Relaxed structures: RhCoNiAl3

One point defect at a time was put into RhCoNiAl3: Co vacancy (site 1 of 2); Rh-on-Co antisite (site 2 of 2); Co-on-Rh antisite. The perfect cell has 24 atoms. Its lattice was held, and the atoms relaxed.

A neutral Co vacancy (site 1 of 2) in RhCoNiAl3 (Immm), 24-atom cell, spin-polarized, relaxed in PBEsol (VASP):
{"group": "C2/m", "cell": {"a": 7.083, "b": 12.303, "c": 7.083, "beta": 109.31}, "sites": [["Al", "4i", 0.1216, 0, 0.8703], ["Al", "4i", 0.1272, 0.5, 0.3803], ["Al", "8j", 0.1233, 0.1554, 0.3768], ["Al", "8j", 0.1268, 0.3385, 0.8735], ["Co", "2b", 0, 0.5, 0], ["Co", "4i", 0.2461, 0.5, 0.7558], ["Ni", "4g", 0, 0.1643, 0], ["Ni", "4h", 0, 0.3304, 0.5], ["Rh", "8j", 0.2457, 0.3285, 0.2476]]}

A neutral Rh-on-Co antisite (site 2 of 2) in RhCoNiAl3 (Immm), 24-atom cell, spin-polarized, relaxed in PBEsol (VASP):
{"group": "C2/m", "cell": {"a": 7.083, "b": 12.303, "c": 7.083, "beta": 109.31}, "sites": [["Al", "4i", 0.1215, 0.5, 0.868], ["Al", "4i", 0.1313, 0, 0.3791], ["Al", "8j", 0.1227, 0.3381, 0.3773], ["Al", "8j", 0.1256, 0.1656, 0.8743], ["Co", "2d", 0, 0.5, 0.5], ["Co", "4i", 0.2497, 0, 0.7502], ["Ni", "8j", 0.249, 0.1689, 0.2505], ["Rh", "2a", 0, 0, 0], ["Rh", "4g", 0, 0.3334, 0], ["Rh", "4h", 0, 0.1675, 0.5]]}

A neutral Co-on-Rh antisite in RhCoNiAl3 (Immm), 24-atom cell, spin-polarized, relaxed in PBEsol (VASP) (doubtful: the result may have an error that comes from the set-up or the analysis):
24
Lattice="4.0976 5.7774 0 4.0976 -5.7774 0 -2.0488 -2.8887 -6.1515" pbc="T T T"
Al 4.099 -4.322 -6.116
Co 2.049 -2.889 -6.133
Al -0.002 -1.455 -6.116
Al 2.094 -4.344 -4.155
Al 2.004 -1.433 -4.155
Al 6.191 -1.442 -4.159
Al 2.004 1.442 -4.159
Ni 0.002 -2.904 -4.069
Ni 4.095 -2.873 -4.069
Co 0 0 -4.104
Rh 4.098 0 -4.093
Rh 2.049 -2.889 -2.062
Ni 2.045 0.007 -2.081
Ni 6.15 -0.007 -2.081
Rh 2.049 2.889 -2.059
Al 4.098 -4.38 -2.037
Al 0 -1.397 -2.037
Al 4.098 -1.419 -1.984
Al 4.097 1.419 -1.984
Co 4.1 -2.896 -0.005
Al 2.046 -1.403 0
Co 0 0 -0.003
Al 6.149 1.403 0
Co 4.095 2.896 -0.005
